Relaxed structures: Y2H2SeS3

A uniaxial stress strained Y2H2SeS3 along [010]. Positive strain is tensile. Indices refer to the conventional cell of the ordered crystal (Pm). The atoms and the rest of the lattice relaxed, so that the only stress is the imposed one.

Y2H2SeS3 (Pm), relaxed in vdW-DF3-opt1 (Quantum ESPRESSO):
{"group": "Pm", "cell": {"a": 5.48, "b": 4.019, "c": 7.731, "beta": 91.03}, "sites": [["H", "1a", 0.3094, 0, 0.4388], ["H", "1b", 0.8088, 0.5, 0.5556], ["S", "1a", 0.4881, 0, 0.8944], ["S", "1a", 0.5437, 0, 0.3822], ["S", "1b", 0.0434, 0.5, 0.6187], ["Se", "1b", 0.9929, 0.5, 0.1175], ["Y", "1a", 0.9814, 0, 0.8525], ["Y", "1b", 0.4913, 0.5, 0.1403]]}

Y2H2SeS3 (Pm), relaxed in HSE06+D3(BJ) (our DFT code):
{"group": "Pm", "cell": {"a": 5.47, "b": 4.006, "c": 7.636, "beta": 91.13}, "sites": [["H", "1a", 0.3103, 0, 0.4407], ["H", "1b", 0.8104, 0.5, 0.5532], ["S", "1a", 0.4875, 0, 0.8948], ["S", "1a", 0.5429, 0, 0.3863], ["S", "1b", 0.0432, 0.5, 0.6149], ["Se", "1b", 0.9926, 0.5, 0.118], ["Y", "1a", 0.9807, 0, 0.8497], ["Y", "1b", 0.4914, 0.5, 0.1424]]}

Y2H2SeS3 (Pm), relaxed in optB88-vdW (SIESTA):
{"group": "Pm", "cell": {"a": 5.519, "b": 4.046, "c": 7.79, "beta": 91.01}, "sites": [["H", "1a", 0.3051, 0, 0.432], ["H", "1b", 0.8035, 0.5, 0.5635], ["S", "1a", 0.4907, 0, 0.8935], ["S", "1a", 0.5437, 0, 0.381], ["S", "1b", 0.0429, 0.5, 0.6196], ["Se", "1b", 0.9954, 0.5, 0.1183], ["Y", "1a", 0.9838, 0, 0.8517], ["Y", "1b", 0.4939, 0.5, 0.1404]]}

Y2H2SeS3 (Pm), -1.5% uniaxial strain along [010], relaxed in r2SCAN+D3(BJ) (our DFT code):
{"group": "Pm", "cell": {"a": 5.514, "b": 3.992, "c": 7.902, "beta": 90.67}, "sites": [["H", "1a", 0.3023, 0, 0.4256], ["H", "1b", 0.8014, 0.5, 0.5692], ["S", "1a", 0.4957, 0, 0.8963], ["S", "1a", 0.5364, 0, 0.3785], ["S", "1b", 0.0355, 0.5, 0.6209], ["Se", "1b", 0.9988, 0.5, 0.1161], ["Y", "1a", 0.9911, 0, 0.8542], ["Y", "1b", 0.4979, 0.5, 0.1393]]}

Y2H2SeS3 (Pm), -1.5% uniaxial strain along [010], relaxed in rVV10 (our DFT code):
{"group": "Pm", "cell": {"a": 5.562, "b": 4.021, "c": 7.875, "beta": 90.88}, "sites": [["H", "1a", 0.3089, 0, 0.4374], ["H", "1b", 0.8079, 0.5, 0.5574], ["S", "1a", 0.4908, 0, 0.8946], ["S", "1a", 0.5397, 0, 0.3827], ["S", "1b", 0.0391, 0.5, 0.6172], ["Se", "1b", 0.9949, 0.5, 0.1186], ["Y", "1a", 0.9841, 0, 0.8516], ["Y", "1b", 0.4934, 0.5, 0.1406]]}

Y2H2SeS3 (Pm), -1.5% uniaxial strain along [010], relaxed in vdW-DF3-opt1 (Quantum ESPRESSO):
{"group": "Pm", "cell": {"a": 5.489, "b": 3.959, "c": 7.769, "beta": 90.98}, "sites": [["H", "1a", 0.3091, 0, 0.4383], ["H", "1b", 0.809, 0.5, 0.5561], ["S", "1a", 0.4883, 0, 0.8931], ["S", "1a", 0.5437, 0, 0.3829], ["S", "1b", 0.0438, 0.5, 0.6178], ["Se", "1b", 0.9929, 0.5, 0.1189], ["Y", "1a", 0.9812, 0, 0.853], ["Y", "1b", 0.491, 0.5, 0.1399]]}

Y2H2SeS3 (Pm), -1.5% uniaxial strain along [010], relaxed in HSE06+D3(BJ) (our DFT code):
{"group": "Pm", "cell": {"a": 5.478, "b": 3.946, "c": 7.674, "beta": 91.06}, "sites": [["H", "1a", 0.3095, 0, 0.4398], ["H", "1b", 0.81, 0.5, 0.5541], ["S", "1a", 0.4882, 0, 0.8934], ["S", "1a", 0.5425, 0, 0.3869], ["S", "1b", 0.0432, 0.5, 0.6139], ["Se", "1b", 0.993, 0.5, 0.1196], ["Y", "1a", 0.9811, 0, 0.8504], ["Y", "1b", 0.4915, 0.5, 0.1419]]}

Y2H2SeS3 (Pm), -1.5% uniaxial strain along [010], relaxed in optB88-vdW (SIESTA):
{"group": "Pm", "cell": {"a": 5.528, "b": 3.985, "c": 7.827, "beta": 90.99}, "sites": [["H", "1a", 0.3055, 0, 0.432], ["H", "1b", 0.8045, 0.5, 0.5631], ["S", "1a", 0.4904, 0, 0.8923], ["S", "1a", 0.5439, 0, 0.3817], ["S", "1b", 0.0436, 0.5, 0.6188], ["Se", "1b", 0.9951, 0.5, 0.1197], ["Y", "1a", 0.9828, 0, 0.8524], ["Y", "1b", 0.4932, 0.5, 0.14]]}

Y2H2SeS3 (Pm), -0.75% uniaxial strain along [010], relaxed in r2SCAN+D3(BJ) (our DFT code):
{"group": "Pm", "cell": {"a": 5.51, "b": 4.022, "c": 7.883, "beta": 90.68}, "sites": [["H", "1a", 0.3024, 0, 0.4258], ["H", "1b", 0.8013, 0.5, 0.569], ["S", "1a", 0.4956, 0, 0.8968], ["S", "1a", 0.5364, 0, 0.378], ["S", "1b", 0.0354, 0.5, 0.6215], ["Se", "1b", 0.9988, 0.5, 0.1155], ["Y", "1a", 0.9912, 0, 0.854], ["Y", "1b", 0.498, 0.5, 0.1395]]}

Y2H2SeS3 (Pm), -0.75% uniaxial strain along [010], relaxed in rVV10 (our DFT code):
{"group": "Pm", "cell": {"a": 5.557, "b": 4.051, "c": 7.856, "beta": 90.9}, "sites": [["H", "1a", 0.309, 0, 0.4376], ["H", "1b", 0.8079, 0.5, 0.5572], ["S", "1a", 0.4907, 0, 0.8951], ["S", "1a", 0.5397, 0, 0.3823], ["S", "1b", 0.0389, 0.5, 0.6177], ["Se", "1b", 0.9949, 0.5, 0.118], ["Y", "1a", 0.9842, 0, 0.8513], ["Y", "1b", 0.4936, 0.5, 0.1408]]}

Y2H2SeS3 (Pm), -0.75% uniaxial strain along [010], relaxed in vdW-DF3-opt1 (Quantum ESPRESSO):
{"group": "Pm", "cell": {"a": 5.484, "b": 3.989, "c": 7.75, "beta": 91.0}, "sites": [["H", "1a", 0.3092, 0, 0.4385], ["H", "1b", 0.8089, 0.5, 0.5559], ["S", "1a", 0.4882, 0, 0.8938], ["S", "1a", 0.5437, 0, 0.3825], ["S", "1b", 0.0436, 0.5, 0.6183], ["Se", "1b", 0.9929, 0.5, 0.1182], ["Y", "1a", 0.9813, 0, 0.8528], ["Y", "1b", 0.4912, 0.5, 0.1401]]}

Y2H2SeS3 (Pm), -0.75% uniaxial strain along [010], relaxed in HSE06+D3(BJ) (our DFT code):
{"group": "Pm", "cell": {"a": 5.474, "b": 3.976, "c": 7.657, "beta": 91.08}, "sites": [["H", "1a", 0.3096, 0, 0.44], ["H", "1b", 0.81, 0.5, 0.5539], ["S", "1a", 0.4881, 0, 0.8941], ["S", "1a", 0.5425, 0, 0.3865], ["S", "1b", 0.043, 0.5, 0.6145], ["Se", "1b", 0.993, 0.5, 0.1188], ["Y", "1a", 0.9811, 0, 0.8501], ["Y", "1b", 0.4916, 0.5, 0.1421]]}

Y2H2SeS3 (Pm), -0.75% uniaxial strain along [010], relaxed in optB88-vdW (SIESTA):
{"group": "Pm", "cell": {"a": 5.524, "b": 4.016, "c": 7.808, "beta": 91.0}, "sites": [["H", "1a", 0.3054, 0, 0.4321], ["H", "1b", 0.8041, 0.5, 0.5632], ["S", "1a", 0.4905, 0, 0.8929], ["S", "1a", 0.5438, 0, 0.3813], ["S", "1b", 0.0433, 0.5, 0.6192], ["Se", "1b", 0.9952, 0.5, 0.1191], ["Y", "1a", 0.9832, 0, 0.8521], ["Y", "1b", 0.4935, 0.5, 0.1402]]}

Y2H2SeS3 (Pm), +0.75% uniaxial strain along [010], relaxed in rVV10 (our DFT code):
{"group": "Pm", "cell": {"a": 5.547, "b": 4.113, "c": 7.819, "beta": 90.94}, "sites": [["H", "1a", 0.3094, 0, 0.4381], ["H", "1b", 0.8078, 0.5, 0.5567], ["S", "1a", 0.4905, 0, 0.8964], ["S", "1a", 0.5399, 0, 0.3815], ["S", "1b", 0.0386, 0.5, 0.6187], ["Se", "1b", 0.9948, 0.5, 0.1166], ["Y", "1a", 0.9843, 0, 0.8507], ["Y", "1b", 0.4937, 0.5, 0.1413]]}

Y2H2SeS3 (Pm), +0.75% uniaxial strain along [010], relaxed in vdW-DF3-opt1 (Quantum ESPRESSO):
{"group": "Pm", "cell": {"a": 5.476, "b": 4.049, "c": 7.711, "beta": 91.06}, "sites": [["H", "1a", 0.3097, 0, 0.4393], ["H", "1b", 0.8089, 0.5, 0.5551], ["S", "1a", 0.4879, 0, 0.8951], ["S", "1a", 0.5438, 0, 0.3818], ["S", "1b", 0.0432, 0.5, 0.6192], ["Se", "1b", 0.9928, 0.5, 0.1168], ["Y", "1a", 0.9814, 0, 0.8521], ["Y", "1b", 0.4914, 0.5, 0.1405]]}

Y2H2SeS3 (Pm), +0.75% uniaxial strain along [010], relaxed in HSE06+D3(BJ) (our DFT code):
{"group": "Pm", "cell": {"a": 5.465, "b": 4.037, "c": 7.618, "beta": 91.17}, "sites": [["H", "1a", 0.3107, 0, 0.4412], ["H", "1b", 0.8107, 0.5, 0.5527], ["S", "1a", 0.4871, 0, 0.8955], ["S", "1a", 0.5431, 0, 0.386], ["S", "1b", 0.0432, 0.5, 0.6154], ["Se", "1b", 0.9924, 0.5, 0.1172], ["Y", "1a", 0.9804, 0, 0.8493], ["Y", "1b", 0.4913, 0.5, 0.1427]]}

Y2H2SeS3 (Pm), +0.75% uniaxial strain along [010], relaxed in optB88-vdW (SIESTA):
{"group": "Pm", "cell": {"a": 5.514, "b": 4.076, "c": 7.773, "beta": 91.03}, "sites": [["H", "1a", 0.305, 0, 0.432], ["H", "1b", 0.8031, 0.5, 0.5635], ["S", "1a", 0.4907, 0, 0.8941], ["S", "1a", 0.5436, 0, 0.3805], ["S", "1b", 0.0426, 0.5, 0.6201], ["Se", "1b", 0.9955, 0.5, 0.1177], ["Y", "1a", 0.9842, 0, 0.8515], ["Y", "1b", 0.4943, 0.5, 0.1406]]}

Y2H2SeS3 (Pm), +1.5% uniaxial strain along [010], relaxed in r2SCAN+D3(BJ) (our DFT code):
{"group": "Pm", "cell": {"a": 5.496, "b": 4.113, "c": 7.831, "beta": 90.73}, "sites": [["H", "1a", 0.3028, 0, 0.4263], ["H", "1b", 0.8012, 0.5, 0.5685], ["S", "1a", 0.4954, 0, 0.8986], ["S", "1a", 0.5365, 0, 0.3766], ["S", "1b", 0.0349, 0.5, 0.6232], ["Se", "1b", 0.9988, 0.5, 0.1135], ["Y", "1a", 0.9913, 0, 0.8532], ["Y", "1b", 0.4982, 0.5, 0.1401]]}

Y2H2SeS3 (Pm), +1.5% uniaxial strain along [010], relaxed in rVV10 (our DFT code):
{"group": "Pm", "cell": {"a": 5.542, "b": 4.143, "c": 7.8, "beta": 90.97}, "sites": [["H", "1a", 0.3097, 0, 0.4385], ["H", "1b", 0.8078, 0.5, 0.5563], ["S", "1a", 0.4902, 0, 0.897], ["S", "1a", 0.54, 0, 0.3812], ["S", "1b", 0.0385, 0.5, 0.6192], ["Se", "1b", 0.9947, 0.5, 0.116], ["Y", "1a", 0.9842, 0, 0.8503], ["Y", "1b", 0.4938, 0.5, 0.1416]]}

Y2H2SeS3 (Pm), +1.5% uniaxial strain along [010], relaxed in vdW-DF3-opt1 (Quantum ESPRESSO):
{"group": "Pm", "cell": {"a": 5.471, "b": 4.08, "c": 7.691, "beta": 91.1}, "sites": [["H", "1a", 0.3103, 0, 0.4399], ["H", "1b", 0.8094, 0.5, 0.5544], ["S", "1a", 0.4873, 0, 0.8958], ["S", "1a", 0.5441, 0, 0.3815], ["S", "1b", 0.0434, 0.5, 0.6197], ["Se", "1b", 0.9924, 0.5, 0.116], ["Y", "1a", 0.9809, 0, 0.8517], ["Y", "1b", 0.4912, 0.5, 0.1408]]}

Y2H2SeS3 (Pm), +1.5% uniaxial strain along [010], relaxed in HSE06+D3(BJ) (our DFT code):
{"group": "Pm", "cell": {"a": 5.461, "b": 4.067, "c": 7.6, "beta": 91.21}, "sites": [["H", "1a", 0.3113, 0, 0.4419], ["H", "1b", 0.8112, 0.5, 0.552], ["S", "1a", 0.4866, 0, 0.8963], ["S", "1a", 0.5434, 0, 0.3857], ["S", "1b", 0.0433, 0.5, 0.6159], ["Se", "1b", 0.9921, 0.5, 0.1164], ["Y", "1a", 0.98, 0, 0.8488], ["Y", "1b", 0.4911, 0.5, 0.143]]}

Y2H2SeS3 (Pm), +1.5% uniaxial strain along [010], relaxed in optB88-vdW (SIESTA):
{"group": "Pm", "cell": {"a": 5.508, "b": 4.107, "c": 7.759, "beta": 91.04}, "sites": [["H", "1a", 0.3045, 0, 0.4314], ["H", "1b", 0.8022, 0.5, 0.5641], ["S", "1a", 0.4911, 0, 0.8946], ["S", "1a", 0.5433, 0, 0.3799], ["S", "1b", 0.0419, 0.5, 0.6207], ["Se", "1b", 0.996, 0.5, 0.1172], ["Y", "1a", 0.985, 0, 0.8513], ["Y", "1b", 0.495, 0.5, 0.1408]]}

Y2H2SeS3 (Pm), +1.5% uniaxial strain along [010], other dimensions held, relaxed in r2SCAN+D3(BJ) (our DFT code):
{"group": "Pm", "cell": {"a": 5.505, "b": 4.113, "c": 7.864, "beta": 90.71}, "sites": [["H", "1a", 0.3024, 0, 0.4245], ["H", "1b", 0.8007, 0.5, 0.5703], ["S", "1a", 0.4959, 0, 0.8989], ["S", "1a", 0.5359, 0, 0.3753], ["S", "1b", 0.0342, 0.5, 0.6244], ["Se", "1b", 0.9992, 0.5, 0.1131], ["Y", "1a", 0.9919, 0, 0.8539], ["Y", "1b", 0.4987, 0.5, 0.1395]]}

Y2H2SeS3 (Pm), +1.5% uniaxial strain along [010], other dimensions held, relaxed in rVV10 (our DFT code):
{"group": "Pm", "cell": {"a": 5.552, "b": 4.143, "c": 7.837, "beta": 90.92}, "sites": [["H", "1a", 0.3093, 0, 0.4367], ["H", "1b", 0.8074, 0.5, 0.558], ["S", "1a", 0.4909, 0, 0.8974], ["S", "1a", 0.5393, 0, 0.3797], ["S", "1b", 0.0377, 0.5, 0.6205], ["Se", "1b", 0.9951, 0.5, 0.1155], ["Y", "1a", 0.985, 0, 0.8511], ["Y", "1b", 0.4942, 0.5, 0.141]]}

Y2H2SeS3 (Pm), +1.5% uniaxial strain along [010], other dimensions held, relaxed in vdW-DF3-opt1 (Quantum ESPRESSO):
{"group": "Pm", "cell": {"a": 5.481, "b": 4.08, "c": 7.728, "beta": 91.05}, "sites": [["H", "1a", 0.3092, 0, 0.4374], ["H", "1b", 0.808, 0.5, 0.557], ["S", "1a", 0.4886, 0, 0.8962], ["S", "1a", 0.5431, 0, 0.38], ["S", "1b", 0.042, 0.5, 0.621], ["Se", "1b", 0.9935, 0.5, 0.1158], ["Y", "1a", 0.9824, 0, 0.8526], ["Y", "1b", 0.4922, 0.5, 0.1402]]}

Y2H2SeS3 (Pm), +1.5% uniaxial strain along [010], other dimensions held, relaxed in HSE06+D3(BJ) (our DFT code):
{"group": "Pm", "cell": {"a": 5.47, "b": 4.067, "c": 7.636, "beta": 91.14}, "sites": [["H", "1a", 0.3097, 0, 0.4389], ["H", "1b", 0.8092, 0.5, 0.5549], ["S", "1a", 0.4884, 0, 0.8965], ["S", "1a", 0.542, 0, 0.3841], ["S", "1b", 0.0416, 0.5, 0.6171], ["Se", "1b", 0.9935, 0.5, 0.1163], ["Y", "1a", 0.982, 0, 0.8499], ["Y", "1b", 0.4926, 0.5, 0.1423]]}

Y2H2SeS3 (Pm), +1.5% uniaxial strain along [010], other dimensions held, relaxed in optB88-vdW (SIESTA):
{"group": "Pm", "cell": {"a": 5.519, "b": 4.107, "c": 7.789, "beta": 91.03}, "sites": [["H", "1a", 0.3047, 0, 0.4302], ["H", "1b", 0.8021, 0.5, 0.5651], ["S", "1a", 0.4914, 0, 0.8949], ["S", "1a", 0.543, 0, 0.3787], ["S", "1b", 0.0412, 0.5, 0.6218], ["Se", "1b", 0.9963, 0.5, 0.1169], ["Y", "1a", 0.9852, 0, 0.852], ["Y", "1b", 0.4952, 0.5, 0.1403]]}
